Crystal record: Y3Sc3C2 (C2/m)

Y3Sc3C2 was derived from Y3C (Immm) by replacing 50% of the Y by Sc in an ordered pattern, then rearranging the Y and Sc atoms into a pattern of space group C2/m.

How was it computed?
r2SCAN: meta-GGA DFT (our DFT code), gave the structure
HSE06: hybrid DFT (our DFT code), at the r2SCAN geometry
PBEsol: plane-wave DFT (our DFT code), relaxed for itself

Computing times, on virtual CPUs of a shared AMD EPYC server
Method | k-points | One run
r2SCAN (our DFT code) | 7×7×7 | 83 s on 1 CPU
r2SCAN (VASP) | 7×7×7 | not given
PBEsol (our DFT code) | 7×7×7 | 54 s on 1 CPU
TM (VASP) | 7×7×7 | not given
r2SCAN+SOC (our DFT code) | 7×7×7 | 1.9 min on 8 CPUs
HSE06 (our DFT code) | 6×6×6 | 67 s on 4 CPUs
One run is the wall time to compute the 8-atom cell from scratch, at fixed geometry with those k-points, plus any analysis of its bands, orbitals and charges, which differs between methods.

The formation energy's elemental references include diamond-cubic C. HSE06 tends to make a metal's bands too wide and its moments too large, so a GGA is often nearer to measurement. The density of states is a broadened average over interpolated bands, and can be 20% or more from the value at the Fermi level itself.

Where are the atoms?
The crystal is monoclinic (C2/m). Its primitive cell in POSCAR format:
Y3Sc3C2
1.0
3.4763 4.7959 0
-3.4918 4.8031 0
-1.7382 -2.398 5.421
C Y Sc
2 3 3
Direct
0.2792 0.2359 0.992
0.7258 0.7515 0.992
0.0025 0.9937 0.992
0.8494 0.4937 0.6858
0.1556 0.4937 0.2982
0.5025 0.4937 0.992
0.3588 0.9937 0.7046
0.6462 0.9937 0.2794

What is known of its stability?
At 0 K, PBEsol finds no imaginary vibration at the zone centre.

What does the calculation predict?
Property | Method and value
Formation energy (eV/atom) | r2SCAN gives −0.343, PBEsol gives −0.246
Volume per atom (Å³) | r2SCAN gives 22.66, PBEsol gives 21.68
Bulk modulus (GPa) | PBEsol gives 64
Density of states at E_F (states/eV per atom) | r2SCAN gives 1.07, HSE06 gives 0.80, PBEsol gives 1.23
Shear modulus (GPa) | PBEsol gives 40
Debye temperature from elasticity (K) | PBEsol gives 369

It has no band gap in r2SCAN, and the states at the Fermi level are mainly Y d and Sc d. It has none in HSE06 either.